Relaxed structures: ScIBr

In ScIBr, one Br atom in 8 was replaced by S or Se. All runs used one cell of 24 atoms, in which the atoms and the lattice relaxed.

ScIBr (P21/m), relaxed in r2SCAN+D3(BJ):
{"group": "P2_1/m", "cell": {"a": 6.695, "b": 3.897, "c": 6.871, "beta": 90.98}, "sites": [["Br", "2e", 0.4117, 0.25, 0.7567], ["I", "2e", 0.0898, 0.25, 0.2579], ["Sc", "2e", 0.2699, 0.75, 0.9964]]}

S substituting for Br in ScIBr (P21/m), 1 in 8, relaxed in r2SCAN+D3(BJ):
24
Lattice="-6.4396 0 -6.9959 7.0058 0 -6.6751 6.7227 -7.7836 0.1604" pbc="T T T"
I 7.812 -6.843 -11.806
Br 4.427 -4.865 -11.745
I -0.222 -4.865 -8.606
I 6.533 -4.865 -8.486
I -0.282 -0.985 -8.539
Br 3.128 -6.867 -8.364
Br 9.836 -6.778 -8.387
Br 3.128 -2.863 -8.364
Sc -4.629 -1.177 -6.979
Sc 2.166 -4.865 -6.776
Sc -1.677 -3.071 -6.85
Sc 2.094 -0.769 -6.818
Sc 5.247 -6.696 -6.64
Sc 8.922 -4.865 -6.635
Sc 5.247 -3.034 -6.64
Sc 11.769 -6.659 -6.529
S 4.179 -4.865 -5.345
Br -2.54 -0.965 -5.29
I 0.807 -2.887 -5.131
Br 4.183 -0.981 -5.13
I 7.535 -6.763 -4.827
I 7.535 -2.967 -4.827
Br 2.831 -2.952 -1.712
I -0.565 -0.961 -1.703

S substituting for Br in ScIBr (P21/m), 1 in 8, relaxed in rVV10:
24
Lattice="-6.5119 0 -6.924 7.0819 0 -6.6042 6.7969 -7.8672 0.1599" pbc="T T T"
I 7.902 -6.908 -11.631
Br 4.465 -4.917 -11.636
I -0.237 -4.917 -8.546
I -0.28 -0.983 -8.49
I 6.584 -4.917 -8.432
Br 3.164 -6.928 -8.342
Br 9.953 -6.855 -8.311
Br 3.164 -2.906 -8.342
Sc -4.666 -1.131 -6.909
Sc -1.659 -3.059 -6.775
Sc 2.196 -4.917 -6.704
Sc 2.131 -0.835 -6.749
Sc 5.272 -6.77 -6.558
Sc 8.973 -4.917 -6.581
Sc 5.272 -3.064 -6.558
Sc 11.934 -6.775 -6.455
S 4.22 -4.917 -5.247
Br -2.574 -0.974 -5.169
I 0.82 -2.926 -5.027
Br 4.223 -0.992 -5.01
I 7.62 -6.853 -4.758
I 7.62 -2.981 -4.758
Br 2.872 -2.979 -1.707
I -0.565 -0.984 -1.726

S substituting for Br in ScIBr (P21/m), 1 in 8, relaxed in HSE06+D3(BJ) (doubtful: the cells may differ in a second way, such as a distortion that only some of them made, so their differences needn't come from the stated change):
24
Lattice="-6.4164 0 -6.8189 6.9231 0 -6.4533 6.6698 -7.6097 0.1828" pbc="T T T"
I 7.66 -6.726 -11.452
Br 4.353 -4.756 -11.136
I -0.252 -4.756 -8.382
Br 9.784 -6.632 -8.32
I -0.318 -0.962 -8.292
I 6.526 -4.756 -8.198
Br 3.1 -6.721 -8.118
Br 3.1 -2.792 -8.118
Sc -4.585 -1.3 -6.843
Sc 2.084 -0.603 -6.66
Sc 2.068 -4.756 -6.579
Sc -1.811 -3.077 -6.629
Sc 5.218 -6.524 -6.393
Sc 8.991 -4.756 -6.391
Sc 5.218 -2.988 -6.393
Sc 11.528 -6.435 -6.263
S 4.022 -4.756 -5.149
Br -2.573 -0.925 -5.113
I 0.737 -2.787 -4.999
Br 4.097 -0.977 -4.93
I 7.441 -6.585 -4.595
I 7.441 -2.927 -4.595
Br 2.86 -2.88 -1.867
I -0.572 -0.94 -1.656

Se substituting for Br in ScIBr (P21/m), 1 in 8, relaxed in r2SCAN+D3(BJ):
24
Lattice="-6.4618 0 -6.9936 7.0233 0 -6.6669 6.7426 -7.7992 0.1633" pbc="T T T"
I 7.809 -6.854 -11.791
Br 4.435 -4.874 -11.709
I -0.211 -4.874 -8.633
I -0.289 -1.001 -8.551
Br 3.14 -6.862 -8.362
Br 9.857 -6.815 -8.366
I 6.554 -4.874 -8.446
Br 3.14 -2.887 -8.362
Sc -4.663 -1.131 -6.99
Sc -1.672 -3.117 -6.858
Sc 2.141 -4.874 -6.773
Sc 2.079 -0.818 -6.826
Sc 5.259 -6.746 -6.637
Sc 8.986 -4.874 -6.634
Sc 5.259 -3.003 -6.637
Sc 11.813 -6.632 -6.532
Br -2.556 -0.996 -5.31
Se 4.181 -4.874 -5.165
I 0.786 -2.895 -5.124
Br 4.187 -0.954 -5.146
I 7.574 -6.784 -4.847
I 7.574 -2.965 -4.847
Br 2.834 -2.934 -1.699
I -0.57 -0.949 -1.721

Se substituting for Br in ScIBr (P21/m), 1 in 8, relaxed in rVV10:
24
Lattice="-6.5338 0 -6.9272 7.0945 0 -6.5971 6.8141 -7.8845 0.1651" pbc="T T T"
I 7.891 -6.928 -11.63
Br 4.469 -4.928 -11.626
I -0.236 -4.928 -8.561
I -0.286 -0.996 -8.504
I 6.597 -4.928 -8.41
Br 3.174 -6.932 -8.33
Br 9.969 -6.881 -8.305
Br 3.174 -2.923 -8.33
Sc -4.693 -1.12 -6.922
Sc -1.669 -3.083 -6.788
Sc 2.121 -0.851 -6.757
Sc 2.168 -4.928 -6.704
Sc 5.295 -6.811 -6.559
Sc 9.011 -4.928 -6.582
Sc 5.295 -3.045 -6.559
Sc 11.959 -6.773 -6.458
Br -2.589 -0.994 -5.19
Se 4.215 -4.928 -5.056
I 0.796 -2.928 -5.033
Br 4.225 -0.977 -5.025
I 7.653 -6.872 -4.766
I 7.653 -2.984 -4.766
Br 2.874 -2.974 -1.708
I -0.567 -0.976 -1.741

Se substituting for Br in ScIBr (P21/m), 1 in 8, relaxed in HSE06+D3(BJ) (doubtful: the cells may differ in a second way, such as a distortion that only some of them made, so their differences needn't come from the stated change):
24
Lattice="-6.4117 0 -6.814 6.9283 0 -6.4582 6.67 -7.6215 0.1779" pbc="T T T"
I 7.658 -6.738 -11.464
Br 4.359 -4.763 -11.15
I -0.242 -4.763 -8.4
Br 9.779 -6.649 -8.323
I -0.31 -0.975 -8.315
I 6.517 -4.763 -8.194
Br 3.109 -6.725 -8.115
Br 3.109 -2.802 -8.115
Sc -4.594 -1.289 -6.847
Sc 2.076 -0.616 -6.669
Sc 2.06 -4.763 -6.584
Sc -1.801 -3.092 -6.641
Sc 5.238 -6.578 -6.406
Sc 8.992 -4.763 -6.406
Sc 5.238 -2.949 -6.406
Sc 11.539 -6.435 -6.286
Br -2.568 -0.947 -5.122
Se 4.046 -4.763 -4.977
I 0.73 -2.789 -5.005
Br 4.102 -0.959 -4.944
I 7.46 -6.597 -4.609
I 7.46 -2.93 -4.609
Br 2.851 -2.878 -1.865
I -0.568 -0.93 -1.679
